Relaxed structures: SnGe3Se3Te

Films of SnGe3Se3Te with (11-20) faces were cut to different thicknesses. Each has the bulk's composition, and bare surfaces. Indices refer to the conventional cell of the ordered crystal (R3m). The in-plane lattice was held at the bulk's, and all atoms relaxed.

SnGe3Se3Te (R3m), relaxed in PBEsol:
{"group": "R3m", "cell": {"a": 4.045, "c": 40.73}, "sites": [["Ge", "3a", 0, 0, 0.0043], ["Ge", "3a", 0, 0, 0.4929], ["Ge", "3a", 0, 0, 0.7485], ["Se", "3a", 0, 0, 0.1265], ["Se", "3a", 0, 0, 0.382], ["Se", "3a", 0, 0, 0.8707], ["Sn", "3a", 0, 0, 0.2431], ["Te", "3a", 0, 0, 0.6322]]}

The (11-20) surface of SnGe3Se3Te (R3m), 4.0 Å film, relaxed in HSE06:
16
Lattice="14.4941 0.1152 0 -1.192 6.9293 0 0 0 15.0225" pbc="T T F"
Sn 3.241 1.85 6.448
Te 0.766 6.13 6.45
Ge 9.884 5.058 6.632
Ge 6.071 6.828 6.592
Se 12.531 1.063 6.812
Ge 13.693 3.342 6.771
Se 8.749 2.812 6.88
Se 4.924 4.617 6.999
Se 5.52 1.153 8.024
Se 8.153 6.277 8.142
Se 11.935 4.527 8.211
Ge 13.097 6.807 8.251
Ge 10.48 1.594 8.39
Ge 6.667 3.363 8.431
Te 1.362 2.666 8.572
Sn 2.645 5.315 8.574

The (11-20) surface of SnGe3Se3Te (R3m), 4.0 Å film, relaxed in PBEsol:
16
Lattice="13.7753 -0.0001 0 -1.1878 6.9049 0 0 0 15.0225" pbc="T T F"
Te 0.608 6.021 6.357
Se 11.838 0.896 6.626
Sn 3.132 1.804 6.566
Se 8.262 2.673 6.7
Ge 9.399 5.05 6.733
Ge 5.791 6.841 6.699
Se 4.63 4.494 6.791
Ge 12.984 3.292 6.85
Se 5.224 1.042 8.231
Ge 12.39 6.744 8.172
Ge 9.993 1.597 8.289
Ge 6.384 3.389 8.324
Se 7.668 6.126 8.322
Se 11.244 4.349 8.397
Sn 2.538 5.256 8.456
Te 1.202 2.569 8.666

The (11-20) surface of SnGe3Se3Te (R3m), 4.0 Å film, relaxed in r2SCAN:
16
Lattice="14.7171 0.154 0 -1.1918 6.9281 0 0 0 15.0225" pbc="T T F"
Sn 3.274 1.863 6.43
Te 0.831 6.132 6.441
Ge 10.029 5.07 6.624
Ge 6.152 6.837 6.585
Ge 13.925 3.347 6.779
Se 12.748 1.105 6.86
Se 8.896 2.859 6.917
Se 5.008 4.657 7.037
Se 5.604 1.192 7.986
Se 8.3 6.323 8.106
Se 12.152 4.569 8.163
Ge 13.329 6.811 8.244
Ge 10.625 1.606 8.398
Ge 6.748 3.373 8.438
Te 1.427 2.667 8.582
Sn 2.678 5.327 8.593

The (11-20) surface of SnGe3Se3Te (R3m), 6.1 Å film, relaxed in HSE06:
24
Lattice="14.4941 0.1152 0 -1.192 6.9293 0 0 0 17.0449" pbc="T T F"
Te 0.348 5.924 6.403
Sn 3.716 1.955 6.468
Se 12.202 0.76 6.646
Se 8.43 2.535 6.646
Se 4.655 4.296 6.576
Ge 7.511 0.405 6.691
Ge 13.849 3.731 6.743
Ge 10.067 5.568 6.744
Se 5.562 0.902 8.522
Ge 10.585 1.661 8.522
Te 1.435 2.416 8.522
Ge 6.77 3.427 8.522
Se 11.919 4.343 8.522
Sn 2.878 5.153 8.522
Se 8.086 6.121 8.522
Ge 13.171 6.871 8.522
Ge 13.849 3.731 10.302
Ge 10.067 5.568 10.301
Ge 7.511 0.405 10.354
Se 12.202 0.76 10.399
Se 8.43 2.535 10.399
Se 4.655 4.296 10.468
Sn 3.716 1.955 10.577
Te 0.348 5.924 10.642

The (11-20) surface of SnGe3Se3Te (R3m), 6.1 Å film, relaxed in PBEsol:
24
Lattice="13.7753 -0.0001 0 -1.1878 6.9049 0 0 0 17.0449" pbc="T T F"
Sn 3.525 1.893 6.41
Te 0.38 5.866 6.412
Se 4.514 4.248 6.605
Ge 7.092 0.334 6.675
Se 11.705 0.627 6.666
Se 8.114 2.446 6.668
Ge 9.484 5.429 6.749
Ge 13.123 3.555 6.75
Se 5.179 0.883 8.522
Ge 9.939 1.667 8.522
Te 1.321 2.376 8.522
Ge 6.302 3.478 8.522
Se 11.19 4.228 8.522
Sn 2.62 5.151 8.522
Se 7.507 6.064 8.522
Ge 12.372 6.763 8.522
Ge 13.123 3.555 10.295
Ge 9.484 5.429 10.296
Ge 7.092 0.334 10.37
Se 11.705 0.627 10.379
Se 8.114 2.446 10.377
Se 4.514 4.248 10.44
Sn 3.525 1.893 10.634
Te 0.38 5.866 10.633

The (11-20) surface of SnGe3Se3Te (R3m), 6.1 Å film, relaxed in r2SCAN:
24
Lattice="14.7171 0.154 0 -1.1918 6.9281 0 0 0 17.0449" pbc="T T F"
Te 0.338 5.91 6.399
Sn 3.782 1.953 6.487
Se 12.349 0.792 6.639
Se 8.526 2.561 6.642
Se 4.662 4.317 6.55
Ge 7.623 0.422 6.701
Ge 14.061 3.749 6.742
Ge 10.229 5.593 6.749
Se 5.685 0.886 8.522
Ge 10.84 1.754 8.522
Te 1.474 2.426 8.522
Ge 6.974 3.496 8.522
Se 12.148 4.331 8.522
Sn 2.965 5.194 8.522
Se 8.267 6.1 8.522
Ge 13.481 6.971 8.522
Ge 7.623 0.422 10.344
Ge 14.061 3.749 10.303
Ge 10.229 5.593 10.295
Se 12.349 0.792 10.406
Se 8.526 2.561 10.403
Se 4.662 4.317 10.495
Sn 3.782 1.953 10.558
Te 0.338 5.91 10.646

The (11-20) surface of SnGe3Se3Te (R3m), 8.1 Å film, relaxed in HSE06:
32
Lattice="14.4941 0.1152 0 -1.192 6.9293 0 0 0 19.0674" pbc="T T F"
Te 0.476 5.959 6.345
Sn 3.594 1.913 6.45
Ge 7.462 0.296 6.648
Ge 13.746 3.651 6.552
Se 4.859 4.286 6.573
Ge 10.039 5.467 6.612
Se 12.291 0.797 6.697
Se 8.575 2.536 6.706
Ge 6.821 3.669 8.245
Se 11.781 4.264 8.185
Se 7.966 6.019 8.186
Ge 13.216 7.03 8.226
Se 5.383 0.86 8.272
Ge 10.62 1.927 8.294
Te 1.16 2.482 8.306
Sn 2.922 5.314 8.253
Ge 7.417 0.204 10.823
Sn 3.518 1.849 10.814
Ge 13.812 3.566 10.841
Se 4.787 4.325 10.795
Ge 10.024 5.391 10.773
Te 0.564 5.947 10.761
Se 12.377 0.8 10.882
Se 8.562 2.555 10.881
Ge 6.866 3.76 12.419
Se 11.695 4.261 12.37
Se 7.979 6.001 12.362
Ge 14.342 0.187 12.515
Se 5.455 0.822 12.495
Ge 10.635 2.002 12.455
Sn 2.998 5.378 12.617
Te 1.072 2.495 12.723

The (11-20) surface of SnGe3Se3Te (R3m), 8.1 Å film, relaxed in PBEsol:
32
Lattice="13.7753 -0.0001 0 -1.1878 6.9049 0 0 0 19.0674" pbc="T T F"
Te 0.441 5.933 6.284
Sn 3.397 1.838 6.529
Se 4.646 4.274 6.501
Se 11.709 0.731 6.608
Se 8.168 2.502 6.629
Ge 12.974 3.502 6.708
Ge 7.076 0.188 6.776
Ge 9.463 5.309 6.78
Ge 6.423 3.54 8.249
Sn 2.687 5.244 8.208
Ge 12.428 6.859 8.191
Ge 10.018 1.777 8.292
Se 5.173 0.873 8.437
Te 1.129 2.474 8.434
Se 11.178 4.207 8.435
Se 7.566 5.987 8.429
Se 11.772 0.754 10.633
Se 8.16 2.535 10.638
Se 4.579 4.325 10.63
Te 0.535 5.927 10.634
Ge 7.017 0.088 10.819
Ge 9.424 5.229 10.776
Sn 3.281 1.791 10.859
Ge 13.022 3.407 10.876
Ge 10.057 1.857 12.287
Ge 6.482 3.641 12.291
Ge 13.568 0.049 12.359
Se 7.574 5.955 12.438
Se 11.115 4.184 12.459
Sn 2.803 5.29 12.538
Se 5.24 0.821 12.567
Te 1.035 2.481 12.783

The (11-20) surface of SnGe3Se3Te (R3m), 8.1 Å film, relaxed in r2SCAN:
32
Lattice="14.7171 0.154 0 -1.1918 6.9281 0 0 0 19.0674" pbc="T T F"
Te 0.472 5.955 6.357
Sn 3.658 1.922 6.451
Ge 13.984 3.684 6.517
Ge 7.572 0.343 6.647
Se 4.928 4.289 6.597
Ge 10.22 5.51 6.587
Se 12.457 0.812 6.758
Se 8.698 2.549 6.752
Se 11.98 4.276 8.128
Se 8.084 6.032 8.13
Se 5.43 0.873 8.282
Ge 10.815 1.979 8.323
Te 1.171 2.483 8.295
Ge 6.945 3.718 8.254
Sn 3.014 5.321 8.283
Ge 13.491 7.064 8.264
Ge 10.219 5.443 10.745
Ge 7.541 0.254 10.814
Sn 3.61 1.857 10.785
Ge 14.087 3.6 10.804
Se 4.834 4.337 10.785
Te 0.575 5.947 10.772
Se 12.576 0.812 10.939
Se 8.68 2.568 10.938
Se 11.861 4.276 12.309
Se 8.102 6.014 12.315
Ge 6.976 3.807 12.42
Ge 14.58 0.22 12.55
Se 5.524 0.825 12.47
Ge 10.816 2.046 12.481
Sn 3.062 5.386 12.617
Te 1.068 2.491 12.71

The (11-20) surface of SnGe3Se3Te (R3m), 10.1 Å film, relaxed in HSE06:
40
Lattice="14.4941 0.1152 0 -1.192 6.9293 0 0 0 21.0898" pbc="T T F"
Te 0.302 5.95 6.267
Sn 3.723 1.92 6.437
Se 4.748 4.279 6.535
Ge 13.736 3.704 6.632
Ge 7.55 0.352 6.743
Se 12.215 0.789 6.699
Se 8.488 2.562 6.697
Ge 10.069 5.511 6.792
Te 1.351 2.468 8.307
Sn 2.928 5.243 8.32
Ge 13.265 6.974 8.319
Se 5.614 0.862 8.426
Ge 6.877 3.512 8.413
Ge 10.696 1.789 8.481
Se 11.95 4.274 8.459
Se 8.143 6.039 8.482
Ge 7.302 0.405 10.545
Se 12.166 0.795 10.545
Sn 3.399 1.928 10.545
Se 8.337 2.57 10.545
Ge 13.646 3.738 10.545
Se 4.459 4.322 10.545
Ge 9.842 5.59 10.545
Te 0.416 5.909 10.545
Ge 10.696 1.789 12.609
Se 11.95 4.274 12.631
Se 8.143 6.039 12.608
Se 5.614 0.862 12.663
Ge 6.877 3.512 12.677
Te 1.351 2.468 12.783
Sn 2.928 5.243 12.77
Ge 13.265 6.974 12.771
Ge 7.55 0.352 14.347
Ge 10.069 5.511 14.298
Se 12.215 0.789 14.39
Se 8.488 2.562 14.392
Ge 13.736 3.704 14.457
Se 4.748 4.279 14.555
Sn 3.723 1.92 14.653
Te 0.302 5.95 14.823

The (11-20) surface of SnGe3Se3Te (R3m), 10.1 Å film, relaxed in PBEsol:
40
Lattice="13.7753 -0.0001 0 -1.1878 6.9049 0 0 0 21.0898" pbc="T T F"
Te 0.363 5.924 6.331
Sn 3.493 1.857 6.443
Se 4.613 4.227 6.58
Ge 7.153 0.248 6.742
Se 11.658 0.692 6.69
Se 8.155 2.481 6.727
Ge 12.974 3.58 6.662
Ge 9.468 5.377 6.803
Sn 2.655 5.2 8.347
Se 5.223 0.852 8.437
Te 1.16 2.46 8.376
Ge 6.389 3.483 8.441
Ge 12.382 6.82 8.364
Ge 9.992 1.722 8.497
Se 11.181 4.23 8.508
Se 7.564 6.015 8.541
Ge 7.106 0.227 10.545
Se 11.767 0.662 10.545
Sn 3.374 1.865 10.545
Se 8.097 2.439 10.545
Ge 13.152 3.533 10.545
Se 4.438 4.275 10.545
Ge 9.536 5.382 10.545
Te 0.464 5.925 10.545
Se 7.564 6.015 12.549
Ge 9.992 1.722 12.593
Ge 6.389 3.483 12.648
Se 11.181 4.23 12.582
Se 5.223 0.852 12.653
Te 1.16 2.46 12.714
Sn 2.655 5.2 12.743
Ge 12.382 6.82 12.726
Ge 7.153 0.248 14.347
Ge 9.468 5.377 14.287
Se 11.658 0.692 14.399
Se 8.155 2.481 14.363
Ge 12.974 3.58 14.428
Se 4.613 4.227 14.51
Sn 3.493 1.857 14.647
Te 0.363 5.924 14.759

The (11-20) surface of SnGe3Se3Te (R3m), 10.1 Å film, relaxed in r2SCAN:
40
Lattice="14.7171 0.154 0 -1.1918 6.9281 0 0 0 21.0898" pbc="T T F"
Te 0.283 5.938 6.26
Sn 3.806 1.924 6.431
Se 4.778 4.299 6.519
Ge 13.976 3.724 6.628
Ge 7.662 0.374 6.75
Se 12.376 0.806 6.718
Se 8.585 2.577 6.71
Ge 10.249 5.532 6.795
Te 1.422 2.468 8.286
Sn 3.01 5.284 8.314
Ge -1.175 6.902 8.324
Se 5.722 0.857 8.433
Ge 7.03 3.58 8.429
Ge 10.911 1.856 8.488
Se 12.188 4.275 8.457
Se 8.317 6.028 8.478
Ge 7.362 0.437 10.545
Se 12.301 0.823 10.545
Sn 3.429 1.932 10.545
Se 8.411 2.609 10.545
Ge 13.829 3.765 10.545
Se 4.483 4.336 10.545
Ge 9.97 5.61 10.545
Te 0.394 5.896 10.545
Ge 10.911 1.856 12.602
Se 12.188 4.275 12.633
Se 8.317 6.028 12.611
Se 5.722 0.857 12.656
Ge 7.03 3.58 12.661
Te 1.422 2.468 12.803
Sn 3.01 5.284 12.776
Ge -1.175 6.902 12.766
Ge 7.662 0.374 14.34
Ge 10.249 5.532 14.295
Se 12.376 0.806 14.372
Se 8.585 2.577 14.38
Ge 13.976 3.724 14.461
Se 4.778 4.299 14.571
Sn 3.806 1.924 14.659
Te 0.283 5.938 14.83
